Relaxed structures from a DFT study of interstitial Ar in ZrO2 (P21/c)

They can include metastable forms and reference structures, such as a clean host or a free molecule. Learned potentials proposed many of the starting structures, and made any amorphous part.

A periodic cell (ArO48Zr24, charge +1, atomic moments summing to 0.9 μB), relaxed in r2SCAN:
73
Lattice="6.0144 -5.2253 -5.2696 6.0144 5.2253 -5.2696 3.4302 0 10.5104" pbc="T T T"
O 8.492 0.861 -7.093
Zr 10.188 -0.204 -6.735
Zr 7.367 2.438 -6.403
O 9.015 -1.798 -5.941
O 10.936 1.302 -5.423
O 6.322 -1.232 -5.228
O 11.403 -1.224 -5.133
O 6.231 3.985 -5.116
O 8.144 1.753 -4.536
Zr 9.869 2.844 -4.223
Zr 9.922 -2.258 -4.073
Zr 6.962 0.269 -3.817
Zr 12.138 0.299 -3.802
Zr 6.744 -5.106 -3.537
O 8.746 -0.737 -3.502
O 7.682 -3.138 -3.145
O 5.404 1.363 -2.834
O 10.554 1.389 -2.79
O 5.195 -3.919 -2.743
O 5.823 -1.293 -2.612
O 11.025 -1.288 -2.546
O 5.734 3.883 -2.468
O 2.625 1.097 -2.107
O 7.711 0.923 -1.872
O 12.894 0.94 -1.882
Zr 4.308 -0.186 -1.682
O 7.557 -4.578 -1.606
Zr 14.584 -0.179 -1.56
Zr 9.446 -0.132 -1.556
Zr 6.549 -2.777 -1.23
Zr 6.553 2.412 -1.127
O 3.08 -1.692 -0.882
O 8.25 -1.668 -0.882
O 8.253 3.513 -0.757
O 5.047 1.325 -0.205
O 10.116 1.324 -0.161
O 5.396 -1.222 0.017
O 10.577 -1.229 0.056
Ar 2.703 0.711 0.289
O 12.482 1.714 0.724
O 7.238 -3.389 0.753
O 7.295 1.775 0.798
Zr 8.968 -2.342 1.005
Zr 9.002 2.875 1.093
Zr 6.096 0.246 1.435
Zr 11.245 0.263 1.456
O 7.814 -0.82 1.745
O 7.828 4.402 1.801
O 12.879 -0.941 1.85
O 2.521 -1.074 1.984
O 9.625 -3.835 2.43
O 4.479 1.363 2.447
O 9.669 1.385 2.461
O 10.101 -1.288 2.643
O 5.007 -1.303 2.672
O 10.151 3.954 2.728
O 6.821 0.913 3.363
Zr 3.449 -0.272 3.73
Zr 8.536 -0.144 3.669
Zr 10.726 -2.705 3.927
Zr 5.678 -2.795 4.101
Zr 5.645 2.419 4.095
O 7.423 -1.718 4.384
O 7.362 3.551 4.407
O 9.422 -3.895 5.136
O 4.056 1.296 5.079
O 9.216 1.308 5.078
O 4.588 -1.258 5.318
O 6.423 1.71 5.907
Zr 8.168 -2.375 6.29
Zr 8.076 2.827 6.316
Zr 5.207 0.266 6.699
O 6.931 -0.883 6.991

A periodic cell (ArO48Zr24, charge +2), relaxed in HSE06:
73
Lattice="6.0144 -5.2253 -5.2696 6.0144 5.2253 -5.2696 3.4302 0 10.5104" pbc="T T T"
O 8.483 0.797 -7.052
Zr 10.204 -0.269 -6.803
Zr 7.332 -2.806 -6.379
Zr 7.425 2.42 -6.399
O 9.085 -1.796 -6.12
O 11.025 1.194 -5.425
O 11.36 -1.312 -5.153
O 6.219 -1.2 -5.208
O 6.276 4.055 -5.151
O 7.928 -3.323 -4.427
O 8.161 1.887 -4.421
Zr 10.061 2.561 -4.318
Zr 9.797 -2.361 -4.173
Zr 12.161 0.138 -3.758
Zr 6.945 0.252 -3.766
Zr 6.572 -4.831 -3.737
O 8.71 -0.773 -3.528
O 10.586 1.292 -2.803
O 5.373 1.385 -2.771
O 5.229 -3.786 -2.733
O 5.871 -1.313 -2.602
O 10.987 -1.348 -2.538
O 5.785 3.941 -2.533
O 7.713 -4.361 -2.007
O 12.857 0.891 -1.863
O 8.411 3.356 -1.876
O 2.516 0.838 -1.772
O 7.626 0.793 -1.815
Zr 4.318 -0.224 -1.607
Zr 9.411 -0.186 -1.562
Zr 14.574 -0.199 -1.564
Zr 6.589 -2.803 -1.162
Zr 6.485 2.39 -1.135
O 3.243 -1.914 -1.02
O 8.296 -1.778 -0.886
O 7.997 3.867 -0.58
O 10.058 1.321 -0.187
O 4.951 1.246 -0.145
O 5.479 -1.31 0.04
O 10.552 -1.227 0.089
O 7.291 -3.52 0.735
O 7.312 1.75 0.723
O 12.344 1.814 0.775
Ar 2.919 -0.374 0.993
Zr 8.991 -2.374 1.082
Zr 9.054 2.809 1.133
Zr 6.126 0.239 1.476
Zr 11.237 0.225 1.482
O 7.806 -0.862 1.773
O 12.971 -0.818 1.757
O 7.822 4.294 1.847
O 9.652 -3.869 2.499
O 4.482 1.357 2.5
O 9.668 1.355 2.483
O 4.901 -1.314 2.631
O 10.109 -1.331 2.705
O 10.159 3.886 2.721
O 6.83 0.925 3.377
Zr 8.568 -0.174 3.693
Zr 3.513 -0.076 3.763
Zr 5.634 -2.805 4.101
Zr 5.679 2.451 4.145
O 7.315 -1.669 4.395
O 7.393 3.506 4.433
O 9.096 -3.884 5.118
O 9.27 1.331 5.12
O 4.107 1.309 5.158
O 4.495 -1.236 5.328
O 6.394 1.792 6.072
Zr 8.051 -2.288 6.287
Zr 8.131 2.842 6.32
Zr 5.218 0.264 6.801
O 6.961 -0.762 7.006

A periodic cell (ArO48Zr24, charge +1, net moment 1 μB), relaxed in HSE06:
73
Lattice="6.0144 -5.2253 -5.2696 6.0144 5.2253 -5.2696 3.4302 0 10.5104" pbc="T T T"
O 9.497 -2.084 -7.395
O 8.646 1.073 -7.267
Zr 10.439 -0.115 -7.013
Zr 7.316 2.383 -6.321
Ar 8.456 -0.704 -5.568
O 10.966 1.242 -5.441
O 11.179 -1.335 -5.164
O 6.111 -1.321 -5.067
O 6.236 3.923 -5.12
O 8.173 -3.429 -4.62
O 8.094 1.689 -4.408
Zr 9.812 2.79 -4.148
Zr 9.89 -2.526 -3.958
Zr 4.618 2.783 -4.046
Zr 12.046 0.183 -3.744
Zr 6.856 0.195 -3.593
O 8.54 -1.097 -3.175
O 5.438 -3.883 -2.816
O 10.472 1.275 -2.771
O 5.352 1.296 -2.673
O 10.978 -1.393 -2.463
O 5.961 3.926 -2.528
O 5.758 -1.358 -2.437
O 7.741 -4.276 -1.902
O 12.794 0.832 -1.851
O 2.424 0.741 -1.79
O 7.674 0.891 -1.775
Zr 4.203 -0.269 -1.463
Zr 9.387 -0.268 -1.476
Zr 14.486 -0.305 -1.51
Zr 6.525 -2.827 -1.084
Zr 6.432 2.373 -1.059
Zr 11.616 2.352 -1.127
O 8.124 3.515 -0.752
O 3.019 -1.746 -0.732
O 8.169 -1.703 -0.669
O 4.858 1.232 -0.056
O 10.021 1.256 -0.092
O 5.372 -1.308 0.16
O 10.531 -1.295 0.155
O 12.363 1.709 0.71
O 7.244 -3.559 0.808
O 7.186 1.705 0.832
Zr 8.95 -2.418 1.131
Zr 8.917 2.798 1.126
Zr 0.979 0.204 1.46
Zr 11.156 0.271 1.503
O 13.047 -0.659 1.59
Zr 6.064 0.142 1.566
O 2.664 -0.869 1.828
O 7.768 -0.924 1.881
O 7.709 4.275 1.856
O 9.593 -3.942 2.496
O 4.506 1.287 2.583
O 9.605 1.302 2.551
O 4.917 -1.386 2.779
O 10.107 -1.373 2.791
O 10.048 3.833 2.755
O 6.795 0.828 3.473
Zr 3.349 -0.264 3.777
Zr 8.501 -0.248 3.792
Zr 10.68 -2.984 4.03
Zr 5.633 2.338 4.228
O 7.296 -1.763 4.447
O 7.351 3.398 4.493
O 9.215 -4.007 5.089
O 4.032 1.228 5.169
O 9.209 1.227 5.204
O 4.471 -1.323 5.4
O 6.358 1.663 6.103
Zr 8.041 -2.406 6.357
Zr 5.156 0.133 6.789
O 6.879 -0.931 7.117

A periodic cell (ArO48Zr24), relaxed in HSE06:
73
Lattice="6.0144 -5.2253 -5.2696 6.0144 5.2253 -5.2696 3.4302 0 10.5104" pbc="T T T"
O 8.578 0.905 -7.143
Zr 10.361 -0.234 -6.944
Zr 7.4 -2.864 -6.419
Zr 7.33 2.403 -6.357
O 9.206 -1.934 -6.274
O 11.117 1.298 -5.51
O 11.451 -1.307 -5.196
O 6.223 3.989 -5.203
O 6.285 -1.282 -5.132
Ar 9.152 0.039 -4.753
O 8.162 -3.576 -4.57
O 7.875 2.005 -4.337
Zr 9.837 -2.486 -4.172
Zr 9.8 2.891 -4.145
Zr 12.132 0.229 -3.804
Zr 6.8 0.184 -3.624
O 8.355 -1.387 -3.048
O 5.397 -3.902 -2.835
O 10.51 1.349 -2.816
O 5.318 1.324 -2.727
O 10.932 -1.334 -2.57
O 5.873 3.856 -2.579
O 5.735 -1.336 -2.489
O 7.723 -4.306 -1.883
O 7.715 0.875 -1.882
O 12.839 0.877 -1.881
O 2.484 0.777 -1.844
Zr 14.567 -0.217 -1.576
Zr 9.385 -0.313 -1.509
Zr 4.209 -0.243 -1.501
Zr 6.586 -2.797 -1.14
Zr 6.5 2.382 -1.103
O 3.063 -1.782 -0.803
O 8.22 3.489 -0.834
O 8.142 -1.586 -0.564
O 4.947 1.236 -0.114
O 10.084 1.247 -0.142
O 5.365 -1.27 0.147
O 10.566 -1.291 0.097
O 7.341 -3.542 0.777
O 7.284 1.683 0.767
O 12.404 1.72 0.754
Zr 9.001 -2.39 1.136
Zr 8.986 2.808 1.078
Zr 0.927 0.222 1.469
Zr 6.093 0.187 1.525
Zr 11.223 0.229 1.503
O 12.982 -0.851 1.73
O 2.689 -0.803 1.808
O 7.788 4.312 1.799
O 7.77 -0.934 1.911
O 9.666 -3.905 2.482
O 4.528 1.336 2.487
O 9.643 1.323 2.5
O 10.141 -1.344 2.737
O 10.109 3.856 2.716
O 4.953 -1.346 2.764
O 6.827 0.875 3.435
Zr 3.393 -0.214 3.737
Zr 8.546 -0.242 3.738
Zr 5.626 -2.858 4.127
Zr 5.652 2.389 4.137
O 7.362 3.476 4.413
O 7.355 -1.747 4.451
O 9.223 -3.949 5.088
O 9.185 1.24 5.142
O 4.08 1.27 5.111
O 4.525 -1.289 5.368
O 6.39 1.741 6.059
Zr 8.102 -2.414 6.321
Zr 8.126 2.819 6.309
Zr 5.217 0.189 6.753
O 6.923 -0.895 7.049

A periodic cell (ArO48Zr24, charge -1, net moment 1 μB), relaxed in HSE06:
73
Lattice="6.0144 -5.2253 -5.2696 6.0144 5.2253 -5.2696 3.4302 0 10.5104" pbc="T T T"
O 8.581 0.898 -7.153
Zr 10.361 -0.233 -6.941
Zr 7.394 -2.86 -6.423
Zr 7.334 2.401 -6.351
O 9.206 -1.942 -6.275
O 11.109 1.302 -5.504
O 6.306 -1.349 -5.196
O 11.446 -1.295 -5.195
O 6.219 3.995 -5.205
Ar 9.118 0.049 -4.756
O 8.162 -3.594 -4.581
O 7.867 2.053 -4.331
Zr 9.833 -2.485 -4.17
Zr 9.793 2.895 -4.145
Zr 12.122 0.228 -3.805
Zr 6.834 0.164 -3.657
O 8.393 -1.466 -3.036
O 5.398 -3.906 -2.837
O 10.502 1.35 -2.816
O 5.295 1.342 -2.707
O 10.952 -1.326 -2.575
O 5.878 3.858 -2.579
O 5.737 -1.366 -2.473
O 7.717 -4.32 -1.872
O 12.833 0.879 -1.875
O 2.479 0.764 -1.839
O 7.685 0.854 -1.804
Zr 14.564 -0.217 -1.572
Zr 9.363 -0.306 -1.531
Zr 4.231 -0.236 -1.516
Zr 6.585 -2.799 -1.141
Zr 6.494 2.368 -1.115
O 3.075 -1.785 -0.808
O 8.226 3.483 -0.836
O 8.141 -1.594 -0.562
O 4.946 1.23 -0.102
O 10.088 1.254 -0.142
O 10.567 -1.284 0.08
O 5.37 -1.271 0.153
O 7.337 -3.538 0.791
O 7.271 1.704 0.796
O 12.415 1.731 0.753
Zr 9.006 -2.384 1.129
Zr 8.984 2.81 1.079
Zr 0.922 0.221 1.464
Zr 6.089 0.191 1.53
Zr 11.235 0.236 1.49
O 12.989 -0.853 1.723
O 2.699 -0.785 1.809
O 7.791 4.323 1.793
O 7.773 -0.927 1.909
O 9.661 -3.902 2.483
O 4.529 1.337 2.498
O 9.646 1.32 2.488
O 10.149 -1.342 2.712
O 10.1 3.855 2.72
O 4.956 -1.345 2.77
O 6.826 0.873 3.443
Zr 3.394 -0.214 3.741
Zr 8.56 -0.236 3.735
Zr 5.627 -2.853 4.137
Zr 5.649 2.395 4.137
O 7.36 3.476 4.411
O 7.346 -1.726 4.453
O 9.215 -3.96 5.086
O 4.076 1.273 5.113
O 9.169 1.269 5.107
O 4.525 -1.284 5.372
O 6.38 1.751 6.066
Zr 8.132 -2.378 6.315
Zr 8.139 2.799 6.32
Zr 5.219 0.188 6.762
O 6.906 -0.898 7.058

A periodic cell (ArO48Zr24, charge +4), relaxed in HSE06:
73
Lattice="6.0144 -5.2253 -5.2696 6.0144 5.2253 -5.2696 3.4302 0 10.5104" pbc="T T T"
O 8.561 0.821 -7.047
Zr 10.288 -0.269 -6.755
Zr 7.629 -3.119 -6.555
Zr 7.456 2.447 -6.389
O 9.147 -1.854 -6.126
O 11.002 1.25 -5.372
O 6.307 3.965 -5.182
Ar 6.577 -1.299 -5.095
O 11.389 -1.29 -5.106
O 8.177 -3.601 -4.586
O 8.22 1.871 -4.456
Zr 9.833 -2.421 -4.133
Zr 4.658 -2.857 -4.011
Zr 12.109 0.212 -3.721
Zr 7.157 0.544 -3.523
O 8.646 -0.873 -3.411
O 10.535 1.336 -2.754
O 5.414 -4.061 -2.677
O 5.413 1.334 -2.695
O 5.781 -1.476 -2.534
O 10.991 -1.331 -2.485
O 5.871 3.845 -2.512
O 2.671 0.655 -1.983
O 7.774 -4.32 -1.902
O 12.905 0.97 -1.825
O 7.794 0.997 -1.735
Zr 14.567 -0.256 -1.56
Zr 9.46 -0.274 -1.48
Zr 4.466 -0.242 -1.488
Zr 11.54 2.313 -1.152
Zr 6.582 -2.884 -1.09
Zr 6.492 2.478 -1.014
O 3.219 -1.774 -0.941
O 8.245 -1.73 -0.776
O 8.205 3.57 -0.771
O 4.959 1.242 -0.092
O 10.101 1.221 -0.128
O 5.499 -1.263 0.109
O 10.563 -1.316 0.138
O 7.302 -3.529 0.803
O 7.279 1.749 0.825
O 12.363 1.674 0.818
Zr 3.979 -2.388 1.071
Zr 8.976 -2.407 1.122
Zr 8.974 2.855 1.067
Zr 1.025 0.105 1.537
Zr 6.068 0.248 1.507
Zr 11.245 0.093 1.559
O 2.737 -0.902 1.796
O 7.808 -0.863 1.825
O 12.995 -0.888 1.819
O 7.795 4.33 1.867
O 9.725 -3.943 2.468
O 4.519 1.35 2.512
O 9.705 1.362 2.471
O 5.037 -1.362 2.741
O 10.161 3.873 2.687
O 10.127 -1.387 2.777
O 6.854 0.966 3.368
Zr 8.58 0.055 3.506
Zr 3.433 -0.223 3.701
Zr 5.637 2.431 4.176
O 7.377 3.503 4.476
O 7.423 -1.673 4.563
O 9.231 -3.904 5.136
O 4.084 1.243 5.126
O 9.348 1.275 5.142
O 4.545 -1.325 5.326
O 7.121 -0.529 5.36
O 6.384 1.761 6.098
Zr 8.139 2.819 6.339
O 7.027 -0.95 6.706
Zr 5.127 0.193 6.661

A periodic cell (ArO48Zr24, charge -2), relaxed in HSE06:
73
Lattice="6.0144 -5.2253 -5.2696 6.0144 5.2253 -5.2696 3.4302 0 10.5104" pbc="T T T"
O 8.519 0.885 -7.109
Zr 10.251 -0.241 -6.824
Zr 7.384 -2.91 -6.415
Zr 7.343 2.415 -6.428
O 9.054 -1.751 -6.12
O 10.859 1.252 -5.369
O 11.45 -1.273 -5.246
O 6.202 3.967 -5.171
O 6.253 -1.249 -5.126
O 8.032 1.843 -4.5
Zr 9.928 -2.427 -4.228
Zr 9.821 2.853 -4.131
Zr 12.045 0.204 -3.775
Zr 6.974 0.301 -3.818
O 8.933 -0.541 -3.673
Ar 7.653 -2.51 -3.155
O 5.3 -3.904 -2.754
O 5.368 1.341 -2.844
O 10.536 1.405 -2.749
O 11.165 -1.258 -2.585
O 5.776 3.843 -2.575
O 5.621 -1.313 -2.435
O 2.593 1.026 -2.1
O 7.678 0.832 -1.914
O 12.852 0.92 -1.865
O 7.528 -4.546 -1.672
Zr 9.448 -0.266 -1.654
Zr 14.522 -0.206 -1.579
Zr 4.158 -0.184 -1.537
Zr 6.515 2.362 -1.176
Zr 6.394 -2.82 -0.988
O 8.253 3.377 -0.858
O 3.01 -1.682 -0.81
O 8.108 -1.68 -0.751
O 10.107 1.239 -0.163
O 4.988 1.264 -0.197
O 10.534 -1.295 0.075
O 5.314 -1.277 0.168
O 2.312 1.19 0.384
O 7.298 1.698 0.722
O 7.198 -3.447 0.838
O 12.399 1.717 0.774
Zr 8.93 -2.344 1.07
Zr 8.947 2.807 1.05
Zr 0.889 0.154 1.502
Zr 11.188 0.212 1.475
Zr 6.011 0.289 1.527
O 7.748 -0.876 1.844
O 12.894 -0.908 1.782
O 7.817 4.383 1.751
O 2.563 -0.972 1.896
O 9.627 -3.874 2.485
O 4.382 1.218 2.518
O 9.641 1.347 2.455
O 10.083 -1.333 2.711
O 10.099 3.901 2.725
O 4.943 -1.343 2.757
O 6.82 0.938 3.365
Zr 3.328 -0.229 3.749
Zr 8.518 -0.226 3.697
Zr 5.613 -2.827 4.129
Zr 5.561 2.407 4.08
O 7.321 3.528 4.412
O 7.336 -1.698 4.459
O 9.211 -3.922 5.13
O 4 1.279 5.129
O 9.208 1.288 5.058
O 4.498 -1.273 5.349
O 6.383 1.693 5.916
Zr 8.063 2.821 6.294
Zr 8.064 -2.374 6.369
Zr 5.153 0.244 6.701
O 6.826 -0.912 7.046

A periodic cell (ArO48Zr24, charge +3, net moment 1 μB), relaxed in HSE06:
73
Lattice="6.0144 -5.2253 -5.2696 6.0144 5.2253 -5.2696 3.4302 0 10.5104" pbc="T T T"
O 8.576 0.883 -7.097
Zr 10.285 -0.238 -6.785
Zr 7.598 -3.093 -6.578
Zr 7.406 2.42 -6.376
O 9.145 -1.799 -6.112
O 10.993 1.278 -5.404
O 6.278 3.963 -5.155
Ar 6.68 -1.275 -5.125
O 11.401 -1.266 -5.12
O 8.208 -3.591 -4.597
O 8.219 1.81 -4.458
Zr 9.839 -2.401 -4.151
Zr 12.118 0.227 -3.743
Zr 7.112 0.521 -3.48
O 8.652 -0.871 -3.385
O 5.395 -3.95 -2.754
O 10.53 1.334 -2.756
O 5.412 1.387 -2.678
O 5.851 -1.346 -2.577
O 11 -1.327 -2.489
O 5.86 3.904 -2.506
O 2.726 0.78 -2.012
O 7.759 -4.295 -1.914
O 12.912 0.984 -1.89
O 7.799 1.016 -1.724
Zr 14.57 -0.237 -1.563
Zr 4.436 -0.254 -1.502
Zr 9.463 -0.274 -1.483
Zr 11.548 2.311 -1.168
Zr 6.57 -2.854 -1.12
Zr 6.493 2.505 -1.016
O 3.117 -1.68 -0.818
O 8.248 -1.725 -0.783
O 8.221 3.586 -0.756
O 10.1 1.224 -0.12
O 4.971 1.263 -0.098
O 5.474 -1.266 0.09
O 10.567 -1.322 0.135
O 12.418 1.588 0.717
O 7.31 -3.534 0.755
O 7.278 1.763 0.82
Zr 3.934 -2.373 1.085
Zr 8.988 -2.423 1.113
Zr 8.981 2.854 1.089
Zr 0.997 0.169 1.508
Zr 6.07 0.253 1.486
Zr 11.215 0.12 1.559
O 2.695 -0.905 1.823
O 7.8 -0.868 1.805
O 12.945 -0.925 1.838
O 7.782 4.326 1.855
O 9.772 -3.977 2.417
O 9.666 1.329 2.497
O 4.512 1.355 2.495
O 5.021 -1.354 2.733
O 10.106 3.858 2.721
O 10.119 -1.407 2.768
O 6.832 0.96 3.346
Zr 8.497 -0.013 3.569
Zr 3.426 -0.211 3.697
Zr 5.638 2.419 4.163
O 7.51 -1.836 4.432
O 7.36 3.526 4.479
O 9.293 -3.912 5.086
O 4.111 1.232 5.111
O 9.336 1.287 5.149
O 4.595 -1.34 5.339
O 7.445 -0.744 5.392
O 6.449 1.677 6.031
Zr 8.135 2.839 6.34
Zr 8.026 -2.697 6.422
Zr 5.249 0.147 6.667
O 6.719 -1.345 7.414

A periodic cell (ArO48Zr24, charge +4), relaxed in DD-RSH-CAM:
73
Lattice="6.0144 -5.2253 -5.2696 6.0144 5.2253 -5.2696 3.4302 0 10.5104" pbc="T T T"
O 8.589 0.865 -7.086
Zr 10.286 -0.267 -6.757
Zr 7.633 -3.113 -6.551
Zr 7.462 2.451 -6.391
O 9.121 -1.823 -6.093
O 11.016 1.255 -5.381
O 6.292 3.96 -5.171
Ar 6.552 -1.313 -5.069
O 11.377 -1.293 -5.102
O 8.191 -3.622 -4.605
O 8.241 1.85 -4.486
Zr 9.826 -2.418 -4.132
Zr 4.648 -2.88 -4.012
Zr 12.117 0.213 -3.726
Zr 7.175 0.556 -3.535
O 8.629 -0.886 -3.388
O 10.553 1.335 -2.764
O 5.425 -4.079 -2.693
O 5.435 1.323 -2.706
O 5.741 -1.498 -2.514
O 10.975 -1.331 -2.477
O 5.856 3.842 -2.502
O 2.69 0.685 -2.011
O 7.787 -4.298 -1.924
O 12.914 0.979 -1.853
O 7.82 1.029 -1.763
Zr 14.563 -0.252 -1.56
Zr 9.453 -0.275 -1.473
Zr 4.461 -0.237 -1.481
Zr 11.545 2.309 -1.158
Zr 6.585 -2.887 -1.089
Zr 6.5 2.479 -1.016
O 3.197 -1.734 -0.908
O 8.227 -1.71 -0.753
O 8.191 3.597 -0.741
O 4.978 1.25 -0.101
O 10.113 1.221 -0.141
O 5.484 -1.257 0.121
O 10.55 -1.319 0.147
O 7.318 -3.547 0.785
O 12.383 1.631 0.776
O 7.295 1.73 0.804
Zr 3.978 -2.381 1.074
Zr 8.969 -2.4 1.13
Zr 8.975 2.857 1.069
Zr 1.033 0.1 1.534
Zr 6.073 0.25 1.51
Zr 11.244 0.094 1.561
O 2.717 -0.93 1.827
O 7.793 -0.879 1.851
O 12.972 -0.921 1.85
O 7.786 4.309 1.889
O 9.744 -3.936 2.462
O 4.529 1.35 2.5
O 9.708 1.356 2.466
O 5.023 -1.36 2.748
O 10.151 3.877 2.695
O 10.118 -1.374 2.791
O 6.865 0.984 3.356
Zr 8.577 0.06 3.506
Zr 3.432 -0.224 3.703
Zr 5.644 2.431 4.176
O 7.368 3.525 4.497
O 7.414 -1.671 4.579
O 9.239 -3.901 5.133
O 4.098 1.243 5.116
O 9.362 1.276 5.129
O 4.539 -1.326 5.331
O 7.122 -0.548 5.371
O 6.394 1.75 6.074
Zr 8.131 2.818 6.342
O 7.007 -0.977 6.698
Zr 5.133 0.2 6.653

A periodic cell (ArO48Zr24, charge +3, net moment 1 μB), relaxed in DD-RSH-CAM:
73
Lattice="6.0144 -5.2253 -5.2696 6.0144 5.2253 -5.2696 3.4302 0 10.5104" pbc="T T T"
O 8.594 0.909 -7.126
Zr 10.285 -0.238 -6.784
Zr 7.605 -3.085 -6.58
Zr 7.415 2.419 -6.373
O 9.132 -1.779 -6.088
O 11.012 1.278 -5.413
Ar 6.666 -1.301 -5.1
O 11.389 -1.272 -5.108
O 6.267 3.96 -5.141
O 8.224 -3.619 -4.623
O 8.238 1.784 -4.483
Zr 9.834 -2.403 -4.149
Zr 12.125 0.228 -3.745
Zr 7.119 0.521 -3.488
O 8.641 -0.888 -3.364
O 5.406 -3.956 -2.767
O 10.555 1.337 -2.766
O 5.433 1.389 -2.684
O 5.827 -1.345 -2.551
O 10.983 -1.328 -2.481
O 5.845 3.91 -2.491
O 2.736 0.802 -2.039
O 7.773 -4.267 -1.938
O 12.919 0.988 -1.906
O 7.825 1.05 -1.757
Zr 14.561 -0.246 -1.557
Zr 4.42 -0.259 -1.491
Zr 9.46 -0.272 -1.482
Zr 11.553 2.311 -1.173
Zr 6.575 -2.854 -1.119
Zr 6.496 2.506 -1.014
O 3.109 -1.671 -0.79
O 8.227 -1.695 -0.754
O 8.205 3.615 -0.727
O 10.114 1.225 -0.131
O 4.986 1.262 -0.108
O 5.457 -1.266 0.106
O 10.549 -1.323 0.143
O 7.326 -3.553 0.738
O 12.427 1.567 0.699
O 7.296 1.743 0.796
Zr 3.926 -2.37 1.088
Zr 8.978 -2.413 1.117
Zr 8.979 2.856 1.093
Zr 0.999 0.17 1.509
Zr 6.073 0.257 1.483
Zr 11.217 0.118 1.56
O 7.784 -0.884 1.829
O 12.93 -0.95 1.864
O 2.67 -0.932 1.854
O 7.771 4.305 1.881
O 9.785 -3.968 2.412
O 9.674 1.322 2.489
O 4.524 1.351 2.484
O 5.001 -1.35 2.744
O 10.093 3.853 2.734
O 10.112 -1.4 2.772
O 6.847 0.982 3.329
Zr 8.498 -0.01 3.576
Zr 3.418 -0.209 3.702
Zr 5.64 2.423 4.159
O 7.515 -1.836 4.433
O 7.348 3.545 4.503
O 9.302 -3.917 5.078
O 4.128 1.231 5.104
O 9.348 1.285 5.144
O 4.584 -1.339 5.346
O 7.465 -0.762 5.381
O 6.455 1.673 6.006
Zr 8.132 2.842 6.343
Zr 8.021 -2.715 6.41
Zr 5.237 0.164 6.654
O 6.706 -1.332 7.381

A periodic cell (ArO48Zr24, charge +2), relaxed in DD-RSH-CAM:
73
Lattice="6.0144 -5.2253 -5.2696 6.0144 5.2253 -5.2696 3.4302 0 10.5104" pbc="T T T"
O 8.5 0.82 -7.082
Zr 10.202 -0.272 -6.807
Zr 7.337 -2.804 -6.381
Zr 7.431 2.414 -6.404
O 9.069 -1.768 -6.096
O 11.032 1.198 -5.434
O 6.202 -1.2 -5.201
O 11.349 -1.311 -5.148
O 6.259 4.059 -5.141
O 7.937 -3.334 -4.446
O 8.174 1.86 -4.441
Zr 10.066 2.549 -4.325
Zr 9.795 -2.355 -4.171
Zr 12.169 0.137 -3.762
Zr 6.947 0.252 -3.766
Zr 6.574 -4.823 -3.745
O 8.695 -0.799 -3.5
O 10.599 1.285 -2.815
O 5.385 1.389 -2.777
O 5.24 -3.784 -2.745
O 5.86 -1.304 -2.596
O 10.977 -1.349 -2.529
O 5.776 3.946 -2.53
O 7.715 -4.352 -2.016
O 12.872 0.909 -1.889
O 7.636 0.806 -1.837
O 2.528 0.859 -1.79
O 8.398 3.37 -1.841
Zr 4.316 -0.228 -1.604
Zr 9.409 -0.19 -1.561
Zr 14.57 -0.2 -1.563
Zr 6.594 -2.801 -1.162
Zr 6.492 2.389 -1.141
O 3.233 -1.896 -0.996
O 8.28 -1.757 -0.862
O 7.989 3.885 -0.56
O 10.073 1.322 -0.198
O 4.964 1.237 -0.149
O 5.473 -1.32 0.047
O 10.538 -1.231 0.1
O 7.304 -3.539 0.714
O 7.324 1.739 0.697
O 12.362 1.788 0.745
Ar 2.92 -0.385 1.024
Zr 8.985 -2.371 1.085
Zr 9.05 2.81 1.136
Zr 6.129 0.24 1.473
Zr 11.24 0.225 1.477
O 7.791 -0.879 1.792
O 12.948 -0.852 1.783
O 7.807 4.273 1.87
O 9.665 -3.87 2.49
O 4.492 1.352 2.494
O 9.681 1.353 2.47
O 4.89 -1.315 2.644
O 10.094 -1.327 2.714
O 10.145 3.886 2.733
O 6.849 0.953 3.347
Zr 8.563 -0.174 3.693
Zr 3.51 -0.074 3.772
Zr 5.639 -2.809 4.095
Zr 5.685 2.449 4.143
O 7.3 -1.647 4.415
O 7.375 3.532 4.456
O 9.11 -3.88 5.11
O 4.121 1.313 5.15
O 9.283 1.336 5.108
O 4.478 -1.237 5.339
O 6.415 1.764 6.045
Zr 8.046 -2.285 6.284
Zr 8.129 2.845 6.319
Zr 5.224 0.266 6.8
O 6.943 -0.787 7.031
